Relaxed structures: FeIr

Biaxial strain was applied to FeIr in the (0001) plane. Positive strain is tensile. Indices refer to the conventional cell of the ordered crystal (R-3m). On the cubic axes of the simpler crystal in which Fe and Ir aren't told apart, (0001) is of the type {111}. The atoms and the rest of the lattice relaxed, so that the only stress is the imposed one.

FeIr (R-3m), spin-polarized, relaxed in PBEsol (Quantum ESPRESSO):
{"group": "R-3m", "cell": {"a": 2.651, "c": 12.624}, "sites": [["Fe", "3a", 0, 0, 0], ["Ir", "3b", 0, 0, 0.5]]}

FeIr (R-3m), -3% biaxial strain in the (0001) plane, spin-polarized, relaxed in PBEsol (Quantum ESPRESSO):
{"group": "R-3m", "cell": {"a": 2.572, "c": 12.788}, "sites": [["Fe", "3a", 0, 0, 0], ["Ir", "3b", 0, 0, 0.5]]}

FeIr (R-3m), -1.5% biaxial strain in the (0001) plane, spin-polarized, relaxed in PBEsol (Quantum ESPRESSO):
{"group": "R-3m", "cell": {"a": 2.611, "c": 12.707}, "sites": [["Fe", "3a", 0, 0, 0], ["Ir", "3b", 0, 0, 0.5]]}

FeIr (R-3m), +1.5% biaxial strain in the (0001) plane, spin-polarized, relaxed in PBEsol (Quantum ESPRESSO):
{"group": "R-3m", "cell": {"a": 2.691, "c": 12.535}, "sites": [["Fe", "3a", 0, 0, 0], ["Ir", "3b", 0, 0, 0.5]]}

FeIr (R-3m), +3% biaxial strain in the (0001) plane, spin-polarized, relaxed in PBEsol (Quantum ESPRESSO):
{"group": "R-3m", "cell": {"a": 2.731, "c": 12.436}, "sites": [["Fe", "3a", 0, 0, 0], ["Ir", "3b", 0, 0, 0.5]]}

FeIr (R-3m), +3% biaxial strain in the (0001) plane, other dimensions held, spin-polarized, relaxed in PBEsol (Quantum ESPRESSO):
{"group": "R-3m", "cell": {"a": 2.731, "c": 12.624}, "sites": [["Fe", "3a", 0, 0, 0], ["Ir", "3b", 0, 0, 0.5]]}
